Crystal record: CdHgZn2S4 (P3m1)

CdHgZn2S4 was derived from CdZnS2 (P3m1; itself made from CdS by substitution) by making a 1 + 1 superlattice of Cd and Hg (0001) planes (on the ordered crystal's own axes).

Method
GPAW relaxed the cell in PBEsol, with GPAW's PBE PAW data sets, plane waves to 550 eV, Gaussian smearing of 0.02 eV. That geometry also served for the hybrid HSE06 (PySCF). A copy was also relaxed with the machine-learned potential PET-MAD-S 1.6+D3(BJ).

Computing times, on virtual CPUs of a shared server
Method | k-points | One run
PBEsol (GPAW) | 8×8×2 | 3.6 min on 2 CPUs
revTPSS (VASP) | 8×8×2 | not given
HSE06 (PySCF) | 4×4×1 | not given
PET-MAD-S 1.6+D3(BJ) | n/a | under 1 s on 1 CPU
One run is the wall time to compute the 8-atom cell from scratch, at fixed geometry with those k-points, plus any analysis of its bands, orbitals and charges, which differs between methods.

Spin-orbit coupling is left out of the properties listed below, though the crystal holds Hg. The formation energy's elemental references include the S8 molecule.

Properties
Band gap (eV): PBEsol gives 0.74, HSE06 gives 1.58
Formation energy (eV/atom): PBEsol gives −0.595, PET-MAD-S 1.6+D3(BJ) gives −0.775
Volume per atom (Å³): PBEsol gives 22.02, PET-MAD-S 1.6+D3(BJ) gives 22.16
Bulk modulus (GPa): PET-MAD-S 1.6+D3(BJ) gives 66

In PBEsol the gap is direct in this ordered cell; the valence edge is mainly S p; the conduction edge is mainly S s and Zn s.

Stability
At 0 K, PET-MAD-S 1.6+D3(BJ) finds no imaginary vibration in a supercell of 32 atoms.

Structure
data_CdHgZn2S4
_symmetry_space_group_name_H-M 'P3m1'
_symmetry_Int_Tables_number 156
_cell_length_a 3.94
_cell_length_b 3.94
_cell_length_c 13.104
_cell_angle_alpha 90
_cell_angle_beta 90
_cell_angle_gamma 120
loop_
_atom_site_label
_atom_site_fract_x
_atom_site_fract_y
_atom_site_fract_z
S1 0.3333 0.6667 0.0723
S2 0.3333 0.6667 0.5757
S3 0 0 0.3018
S4 0 0 0.8053
Zn1 0.3333 0.6667 0.2489
Zn2 0.3333 0.6667 0.752
Hg1 0 0 0.4936
Cd1 0 0 0.9964